Computed properties of Ti4FeAl2O (P-3m1)

The starting structure is a calculated one, made by putting other elements into a structure from the Materials Project or the Crystallography Open Database and relaxing it with the learned potential PET-OMat.

VASP relaxed the cell in PBEsol, with PBE PAW potentials (O, Al, Ti_sv, Fe), a 520 eV cutoff, Gaussian smearing of 0.1 eV. That geometry also served for the hybrid HSE06 (VASP). A copy was also relaxed with the machine-learned potential SevenNet-l3i5.

Computing times, on virtual CPUs of a shared Intel Xeon server
Method | k-points | One run
PBEsol (VASP) | 15×15×3 | not given
r2SCAN (VASP) | 15×15×3 | not given
HSE06 (VASP) | 12×12×2 | not given
SevenNet-l3i5 | n/a | under 1 s on 1 CPU
PBEsol+DMFT (w2dynamics) | 16×16×4 | 18 min on 8 CPUs
One run is the wall time to compute the 8-atom cell from scratch, at fixed geometry with those k-points, plus any analysis of its bands, orbitals and charges, which differs between methods. HSE06 (VASP) takes its exact exchange from every second k-point along each axis. DMFT's k-points and times are for primitive cells, which can have fewer atoms, and one run covers its bands and all the iterations of its loop.

HSE06 tends to make a metal's bands too wide and its moments too large, so a GGA is often nearer to measurement. The density of states is a broadened average over interpolated bands, and can be 20% or more from the value at the Fermi level itself. The spins were started parallel, and another order may lie lower. A review of the runs doubts the spin moment per atom from HSE06 (VASP), as a missing or small moment may come from starting with too little spin, or none.

data_Ti4FeAl2O
_symmetry_space_group_name_H-M 'P-3m1'
_symmetry_Int_Tables_number 164
_cell_length_a 2.915
_cell_length_b 2.915
_cell_length_c 14.907
_cell_angle_alpha 90
_cell_angle_beta 90
_cell_angle_gamma 120
loop_
_atom_site_label
_atom_site_fract_x
_atom_site_fract_y
_atom_site_fract_z
O1 0 0 0.5
Al1 0.6667 0.3333 0.2694
Ti1 0.3333 0.6667 0.1159
Ti2 0.3333 0.6667 0.4165
Fe1 0 0 0

At 0 K, SevenNet-l3i5 finds no imaginary vibration in a supercell of 32 atoms.

Property | Method and value
Formation energy (eV/atom) | PBEsol gives −0.877
Spin moment per atom (μB) | PBEsol gives 0.01, HSE06 gives 0.00
Volume per atom (Å³) | PBEsol gives 13.72, SevenNet-l3i5 gives 14.73
Bulk modulus (GPa) | SevenNet-l3i5 gives 103
Density of states at E_F (states/eV per atom) | PBEsol gives 0.67, HSE06 gives 0.37

It has no band gap in PBEsol, and the states at the Fermi level are mainly Ti d and Fe d. It has none in HSE06 either. GAM in the program VASP disagrees on the spin moment per atom, giving 0.29 μB. Dynamical mean-field theory (PBEsol+DMFT in w2dynamics; U = 7.2 eV and J = 0.82 eV on Fe d; U = 4.6 eV and J = 0.57 eV on Ti d; a static U of 8 eV on O p) describes the paramagnet at 600 K. Such results depend on U and J, and some true Mott insulators stay metals. The paramagnet is a Fermi liquid. It has a mass enhancement of 1.3 and no large unscreened d moment.